Crystal record: MgCdZn3Se5 (Imm2)

The starting structure is that of CdZn4Se5 (I-4m2), with 1/4 of the Zn replaced by Mg in one ordered arrangement.

VASP relaxed the cell in r2SCAN, with PBE PAW potentials (Mg, Zn, Se, Cd), a 450 eV cutoff, Gaussian smearing of 0.02 eV. That geometry also served for the hybrid HSEsol (VASP). A copy was also relaxed with PBEsol (VASP).

Computing times, on virtual CPUs of a shared Intel Xeon server
Method | k-points | One run
r2SCAN (VASP) | 6×6×6 | 5.8 min on 4 CPUs
PBEsol (VASP) | 6×6×6 | 5.2 min on 1 CPU
HSEsol (VASP) | 3×3×3 | 9.3 min on 4 CPUs
One run is the wall time to compute the 10-atom cell from scratch, at fixed geometry with those k-points, plus any analysis of its bands, orbitals and charges, which differs between methods.

The crystal is orthorhombic (Imm2). Its primitive cell in POSCAR format:
MgCdZn3Se5
1.0
0 -4.0962 0
-4.0966 0 0
2.0483 -2.0481 -14.6384
Mg Zn Se Cd
1 3 5 1
Direct
0.7019 0.2981 0.5962
0.8954 0.1046 0.2092
0.3012 0.6988 0.3976
0.1025 0.8975 0.795
0.754 0.746 0.492
0.1498 0.3502 0.7004
0.5557 0.9443 0.8887
0.9422 0.5578 0.1156
0.3483 0.1517 0.3033
0.499 0.501 0.0021

Mg has 4 Se at 2.55 Å; Zn has 4 Se at 2.46 to 2.47 Å; Cd has 4 Se at 2.64 Å.

At 0 K, PBEsol finds no imaginary vibration at the zone centre.

Property | Method and value
Band gap (eV) | r2SCAN gives 1.77, HSEsol gives 2.17, PBEsol gives 1.16
Formation energy (eV/atom) | r2SCAN gives −0.938, PBEsol gives −0.740
Volume per atom (Å³) | r2SCAN gives 24.56, PBEsol gives 24.23
Bulk modulus (GPa) | PBEsol gives 59
Harmonic-mean electron mass (m_e) | r2SCAN gives 0.139, PBEsol gives 0.102
Harmonic-mean hole mass (m_e) | r2SCAN gives 0.36, PBEsol gives 0.29

In r2SCAN the gap is direct; the valence edge is mainly Se p; the conduction edge is mainly Se s and Zn s.